Computed properties of BaLa2HfO6 (P21/c)

The starting structure is that of LaLuO3 (Pnma), with Lu replaced by equal parts of Ba and Hf in one ordered arrangement.

Method
Quantum ESPRESSO relaxed the cell in PBEsol, with GBRV 1.5 ultrasoft PBEsol pseudopotentials, cutoffs of 45 Ry for the orbitals and 360 Ry for the density, and Gaussian smearing of 0.02 eV. A copy was also relaxed with the machine-learned potential SevenNet-l3i5+D3(BJ).

Computing times, on virtual CPUs of a shared server
Method | k-points | One run
PBEsol (Quantum ESPRESSO) | 4×3×3 | 5.4 min on 8 CPUs
SevenNet-l3i5+D3(BJ) | n/a | 1.5 s on 1 CPU
One run is the wall time to compute the 20-atom cell from scratch, at fixed geometry with those k-points, plus any analysis of its bands, orbitals and charges, which differs between methods.

Structure
The crystal is monoclinic (P21/c). Its primitive cell in POSCAR format:
BaLa2HfO6
1.0
5.8515 0 0.0362
0 6.3433 0
-5.7986 0 8.6799
O Ba La Hf
12 2 4 2
Direct
0.6647 0.6479 0.9742
0.7233 0.2453 0.8807
0.3353 0.3521 0.0258
0.2767 0.7453 0.6193
0.6647 0.8521 0.4742
0.3353 0.1479 0.5258
0.9293 0.6203 0.7924
0.2767 0.7547 0.1193
0.7233 0.2547 0.3807
0.9293 0.8797 0.2924
0.0707 0.1203 0.7076
0.0707 0.3797 0.2076
0.5 0 0
0.5 0.5 0.5
0.2846 0.0346 0.2771
0.2846 0.4654 0.7771
0.7154 0.9654 0.7229
0.7154 0.5346 0.2229
0 0 0.5
0 0.5 0

Properties
Property | PBEsol | SevenNet-l3i5+D3(BJ)
Band gap (eV) | 3.67 | n/a
Formation energy (eV/atom) | −3.355 | −3.377
Volume per atom (Å³) | 16.18 | 16.43
Bulk modulus (GPa) | n/a | 108

In PBEsol the gap is indirect; the valence edge is mainly O p.

Stability
At 0 K, SevenNet-l3i5+D3(BJ) finds a vibration that is very soft or unstable.